Relaxed structures: HfZrO4

A uniaxial stress strained HfZrO4 along [100]. Positive strain is tensile. Indices refer to the conventional cell of the ordered crystal (Pmmn). On the tetragonal axes of the simpler crystal in which Zr and Hf aren't told apart, [100] is of the type <100>. The atoms and the rest of the lattice relaxed, so that the only stress is the imposed one.

HfZrO4 (Pmmn), -1% uniaxial strain along [100], relaxed in LDA (VASP):
{"group": "Pmmn", "origin": 2, "cell": {"a": 3.509, "b": 3.566, "c": 10.199}, "sites": [["Hf", "2a", 0.25, 0.25, 0.6237], ["O", "2b", 0.25, 0.75, 0.0215], ["O", "2b", 0.25, 0.75, 0.2727], ["O", "2b", 0.25, 0.75, 0.5219], ["O", "2b", 0.25, 0.75, 0.7687], ["Zr", "2a", 0.25, 0.25, 0.1254]]}

HfZrO4 (Pmmn), -0.5% uniaxial strain along [100], relaxed in LDA (VASP):
{"group": "Pmmn", "origin": 2, "cell": {"a": 3.527, "b": 3.555, "c": 10.194}, "sites": [["Hf", "2a", 0.25, 0.25, 0.6239], ["O", "2b", 0.25, 0.75, 0.0214], ["O", "2b", 0.25, 0.75, 0.2731], ["O", "2b", 0.25, 0.75, 0.5217], ["O", "2b", 0.25, 0.75, 0.769], ["Zr", "2a", 0.25, 0.25, 0.1256]]}

HfZrO4 (Pmmn), +0.5% uniaxial strain along [100], relaxed in LDA (VASP):
{"group": "Pmmn", "origin": 2, "cell": {"a": 3.535, "b": 3.562, "c": 10.185}, "sites": [["Hf", "2a", 0.25, 0.25, 0.3756], ["O", "2b", 0.25, 0.75, 0.021], ["O", "2b", 0.25, 0.75, 0.2737], ["O", "2b", 0.25, 0.75, 0.5214], ["O", "2b", 0.25, 0.75, 0.7697], ["Zr", "2a", 0.25, 0.25, 0.8739]]}

HfZrO4 (Pmmn), +1% uniaxial strain along [100], relaxed in LDA (VASP):
{"group": "Pmmn", "origin": 2, "cell": {"a": 3.525, "b": 3.58, "c": 10.18}, "sites": [["Hf", "2a", 0.25, 0.25, 0.3754], ["O", "2b", 0.25, 0.75, 0.0208], ["O", "2b", 0.25, 0.75, 0.274], ["O", "2b", 0.25, 0.75, 0.5213], ["O", "2b", 0.25, 0.75, 0.77], ["Zr", "2a", 0.25, 0.25, 0.8737]]}

HfZrO4 (Pmmn), +1% uniaxial strain along [100], other dimensions held, relaxed in LDA (VASP):
{"group": "Pmmn", "origin": 2, "cell": {"a": 3.545, "b": 3.58, "c": 10.189}, "sites": [["Hf", "2a", 0.25, 0.25, 0.3755], ["O", "2b", 0.25, 0.75, 0.0216], ["O", "2b", 0.25, 0.75, 0.2744], ["O", "2b", 0.25, 0.75, 0.522], ["O", "2b", 0.25, 0.75, 0.7704], ["Zr", "2a", 0.25, 0.25, 0.8739]]}
